Relaxed structures: CoO

Films of CoO were cut with (10-10) or (11-20) faces. Each has the bulk's composition, and bare surfaces. The in-plane lattice was held at the bulk's, and all atoms relaxed.

CoO (P63mc), spin-polarized, not the ground state, relaxed in PBEsol:
{"group": "P6_3mc", "cell": {"a": 2.697, "c": 5.855}, "sites": [["Co", "2b", "1/3", "2/3", 0.0255], ["O", "2b", "1/3", "2/3", 0.3427]]}

The (10-10) surface of CoO (P63mc), 14.9 Å film, spin-polarized, not the ground state, relaxed in PBEsol (doubtful):
24
Lattice="2.697 0 0 0 5.8531 0 0 0 26.2031" pbc="T T F"
O 1.348 4.288 6.348
O 0 1.39 6.872
Co 1.348 0.132 7.018
Co 0 3.251 7.105
O 0 3.519 8.998
Co 0 5.452 9.041
O 1.348 0.73 9.825
Co 1.348 2.583 10.004
O 1.348 3.682 11.462
Co 1.348 5.532 11.506
Co 0 2.605 12.26
O 0 0.731 12.363
O 0 3.657 13.84
Co 0 5.532 13.943
O 1.348 0.756 14.741
Co 1.348 2.605 14.697
Co 1.348 5.509 16.199
O 1.348 3.657 16.378
O 0 0.593 17.205
Co 0 2.526 17.163
Co 0 0.325 19.098
Co 1.348 3.058 19.185
O 0 4.316 19.331
O 1.348 1.361 19.855

The (11-20) surface of CoO (P63mc), 8.6 Å film, spin-polarized, not the ground state, relaxed in PBEsol:
24
Lattice="5.8531 0 0 0 4.6713 0 0 0 20.1464" pbc="T T F"
O 3.803 0.606 6.545
O 0.876 4.065 6.545
Co 5.547 0.703 6.937
Co 2.62 3.968 6.937
O 0.957 1.589 7.902
O 3.883 3.083 7.902
Co 2.83 1.514 8.014
Co 5.757 3.158 8.014
O 3.903 0.772 9.401
Co 5.761 0.806 9.394
O 0.976 3.9 9.401
Co 2.835 3.866 9.394
O 0.976 1.564 10.746
O 3.903 3.107 10.746
Co 2.835 1.53 10.752
Co 5.761 3.141 10.752
Co 5.757 0.822 12.132
Co 2.83 3.849 12.132
O 3.883 0.747 12.244
O 0.957 3.924 12.244
Co 2.62 1.633 13.209
Co 5.547 3.039 13.209
O 0.876 1.73 13.601
O 3.803 2.942 13.601
